Relaxed structures from a DFT study of B on In's site in InP (F-43m)

They can include metastable forms and reference structures, such as a clean host or a free molecule. Learned potentials proposed many of the starting structures, and made any amorphous part.

A periodic cell (BIn26P27, charge -1, net moment 1 μB), relaxed in DD-RSH-CAM:
54
Lattice="-8.8286 0 8.8286 0 8.8286 8.8286 -8.8286 8.8286 0" pbc="T T T"
In -2.863 2.863 0.012
B -8.818 8.808 0.009
In -5.887 2.952 2.945
P -4.412 4.424 4.415
P -7.366 7.361 4.41
P -10.315 10.292 4.399
In -2.939 2.951 5.885
In -5.884 5.902 5.884
In -8.837 8.844 5.88
In -8.819 2.864 5.967
P -10.306 7.356 7.348
P -13.254 10.292 7.341
P -7.357 4.424 7.361
P -4.41 7.362 7.368
P -7.356 10.304 7.355
P -10.298 13.258 7.36
In -5.965 2.862 8.828
In -8.829 5.905 8.827
In -11.774 8.844 8.819
In -5.885 8.844 8.835
In -8.831 11.783 8.826
In -11.695 14.802 8.869
P -16.463 10.037 10.019
P -10.033 16.462 10.031
P -10.295 4.423 10.3
P -13.245 7.363 10.291
P -7.351 7.358 10.308
P -10.302 10.304 10.302
P -4.405 10.292 10.317
P -13.257 13.231 10.274
P -7.359 13.252 10.298
In -8.826 2.863 11.69
In -14.797 8.843 11.688
In -8.863 14.799 11.693
In -11.695 17.588 11.69
In -11.772 5.903 11.773
In -8.824 8.844 11.775
In -11.785 11.79 11.779
In -14.701 14.705 11.785
P -13.24 10.271 13.246
P -16.21 13.231 13.231
P -13.246 16.198 13.241
P -10.289 7.361 13.25
P -7.342 10.292 13.255
P -10.274 13.229 13.256
In -14.705 11.789 14.703
In -11.789 14.707 14.697
In -11.687 8.839 14.801
In -17.618 14.8 14.792
In -14.793 17.59 14.794
P -13.229 13.229 16.213
P -10.016 10.035 16.472
P -16.452 16.461 16.454
In -14.791 14.8 17.624

A periodic cell (BIn26P27, charge +2), relaxed in DD-RSH-CAM:
54
Lattice="-8.8286 0 8.8286 0 8.8286 8.8286 -8.8286 8.8286 0" pbc="T T T"
In -2.9 2.915 0.1
In -0.099 2.913 2.893
In -5.861 2.924 2.97
In -5.679 8.6 3.151
P -4.41 4.433 4.418
P -7.417 7.351 4.409
P -10.316 10.266 4.404
In -3.123 8.6 5.704
In -8.737 2.916 5.928
In -2.963 2.922 5.864
In -5.872 5.912 5.88
In -8.848 8.857 5.91
In -5.924 11.814 5.929
In -8.817 14.704 5.981
P -7.355 4.492 7.349
P -10.321 7.356 7.335
P -13.252 10.264 7.338
P -4.396 7.347 7.432
P -7.35 10.289 7.362
P -10.305 13.176 7.351
In -5.936 2.912 8.722
In -8.829 5.961 8.828
In -11.746 8.857 8.807
In -8.822 11.746 8.834
In -11.674 14.704 8.84
In -5.977 14.714 8.824
B -8.826 17.397 8.831
In -5.905 8.851 8.858
P -16.881 10.295 9.598
P -10.062 16.344 10.062
P -13.251 7.352 10.237
P -10.305 4.492 10.304
P -7.333 7.351 10.325
P -10.296 10.289 10.306
P -4.402 10.267 10.323
P -13.27 13.214 10.265
P -7.342 13.184 10.316
In -11.73 11.814 11.731
In -8.833 14.714 11.681
In -11.691 17.614 11.693
In -11.779 5.911 11.783
In -8.802 8.852 11.753
In -14.696 14.696 11.787
P -16.217 13.216 13.217
P -13.244 16.194 13.242
P -10.228 7.344 13.259
P -7.337 10.269 13.258
P -13.23 10.372 13.255
P -10.268 13.227 13.268
In -11.789 14.705 14.699
In -14.794 17.614 14.793
P -13.216 13.225 16.222
P -16.422 16.344 16.425
P -9.616 10.285 16.876

A periodic cell (BIn26P27, charge -2), relaxed in DD-RSH-CAM:
54
Lattice="-8.8286 0 8.8286 0 8.8286 8.8286 -8.8286 8.8286 0" pbc="T T T"
P -4.412 4.422 4.416
P -7.369 7.361 4.399
P -10.333 10.288 4.375
In -5.883 5.909 5.887
In -8.847 8.854 5.863
In -11.76 11.776 5.894
In -8.827 2.858 5.97
P -10.316 7.356 7.339
P -13.277 10.289 7.323
P -7.353 10.307 7.348
P -7.351 4.423 7.36
P -4.398 7.358 7.377
P -10.296 13.281 7.363
In -8.831 5.905 8.826
B -17.642 8.849 8.844
In -11.79 8.854 8.809
In -5.872 8.851 8.84
In -14.798 11.68 8.848
In -2.861 11.687 8.829
In -8.832 11.794 8.825
In -11.676 14.821 8.922
P -16.475 10.037 10.009
P -9.992 16.491 9.998
P -10.299 4.424 10.305
P -13.256 7.362 10.286
P -7.346 7.356 10.313
P -10.307 10.307 10.305
P -4.388 10.288 10.332
P -13.266 13.223 10.267
P -7.36 13.27 10.296
In -14.807 8.856 11.676
In -17.638 11.683 11.685
In -8.902 14.815 11.678
In -11.678 17.51 11.668
In -11.771 5.91 11.774
In -8.817 8.851 11.788
In -11.796 11.795 11.784
In -5.892 11.776 11.769
In -14.694 14.689 11.792
P -16.219 13.224 13.221
P -13.249 16.192 13.234
P -10.282 7.358 13.263
P -13.236 10.257 13.25
P -7.324 10.285 13.275
P -10.269 13.218 13.262
In -14.701 11.796 14.69
In -11.801 14.696 14.683
In -11.674 8.844 14.815
In -17.568 14.818 14.812
In -14.81 17.507 14.813
P -13.223 13.22 16.215
P -10.007 10.041 16.48
P -16.489 16.492 16.494
In -14.807 14.819 17.581

A periodic cell (BIn26P27, charge -4), relaxed in DD-RSH-CAM:
54
Lattice="-8.8286 0 8.8286 0 8.8286 8.8286 -8.8286 8.8286 0" pbc="T T T"
In -11.644 8.853 2.868
P -7.389 7.386 4.342
P -4.462 4.399 4.387
P -10.238 10.415 4.363
In -5.98 5.859 5.846
In -8.859 8.864 5.839
In -3.006 2.905 5.891
In -2.958 8.823 5.887
In -8.73 2.724 6.019
In -14.617 8.396 6.277
P -4.477 7.326 7.314
P -7.343 10.328 7.322
P -10.313 13.22 7.314
P -7.334 4.355 7.42
P -10.294 7.369 7.353
P -13.32 10.354 7.447
In -11.683 2.878 8.849
In -8.829 5.879 8.836
In -2.922 5.898 8.794
B -0.414 8.652 8.792
In -5.89 8.843 8.825
In -11.78 8.886 8.835
In -8.792 11.834 8.836
In -14.925 11.61 9.141
P -16.823 9.839 9.831
P -10.249 16.364 10.015
P -7.234 13.344 10.175
P -10.277 4.412 10.349
P -7.321 7.338 10.333
P -13.289 7.411 10.282
P -10.234 10.303 10.323
P -4.431 10.32 10.321
P -13.209 13.247 10.264
In -14.942 8.992 11.525
In -17.368 11.72 11.604
In -8.827 14.775 11.596
In -11.829 5.911 11.732
In -8.765 8.848 11.85
In -5.997 11.749 11.776
In -11.75 11.802 11.777
In -14.591 14.725 11.822
P -10.321 7.34 13.228
P -13.272 10.264 13.18
P -13.072 16.24 13.199
P -10.144 13.16 13.254
P -16.19 13.355 13.289
P -7.177 10.116 13.401
In -11.702 14.658 14.649
In -14.672 11.828 14.663
In -17.614 14.85 14.851
P -13.132 13.182 16.179
P -10.2 9.991 16.427
P -16.765 16.514 16.57
In -14.681 15.059 17.265

A periodic cell (BIn26P27, charge -3, net moment 1 μB), relaxed in DD-RSH-CAM:
54
Lattice="-8.8286 0 8.8286 0 8.8286 8.8286 -8.8286 8.8286 0" pbc="T T T"
P -4.444 4.409 4.394
P -7.389 7.357 4.375
P -10.313 10.348 4.399
In -2.985 2.942 5.909
In -5.925 5.877 5.866
In -8.857 8.849 5.858
In -2.897 8.826 5.948
P -10.313 7.341 7.33
P -13.302 10.252 7.321
P -7.355 10.316 7.329
P -10.287 13.265 7.326
P -7.365 4.378 7.364
P -4.441 7.338 7.351
In -8.837 5.885 8.827
In -5.895 8.843 8.83
In -11.786 8.858 8.813
In -8.814 11.82 8.828
In -11.706 14.76 8.846
B -0.253 8.837 8.925
In -14.833 11.61 8.871
P -16.614 10.033 10.017
P -10.151 16.452 10.052
P -13.258 13.182 10.227
P -7.267 13.321 10.191
P -10.32 4.435 10.322
P -7.342 7.337 10.316
P -13.283 7.368 10.255
P -10.257 10.283 10.299
P -4.435 10.325 10.311
In -14.856 8.868 11.617
In -8.836 14.775 11.61
In -2.864 8.816 11.681
In -17.597 11.747 11.713
In -11.811 5.936 11.767
In -8.785 8.846 11.831
In -11.773 11.77 11.752
In -5.974 11.759 11.776
In -14.649 14.667 11.768
P -13.127 16.174 13.143
P -13.258 10.245 13.203
P -10.19 13.163 13.216
P -16.21 13.288 13.249
P -10.29 7.344 13.265
P -7.208 10.142 13.361
In -11.736 14.651 14.627
In -14.693 11.798 14.66
In -8.766 11.583 14.791
In -17.537 14.887 14.884
In -14.716 17.183 14.978
P -13.172 13.189 16.159
P -10.128 10.054 16.481
P -16.695 16.606 16.639
In -14.76 14.973 17.319
In -11.718 11.722 17.65
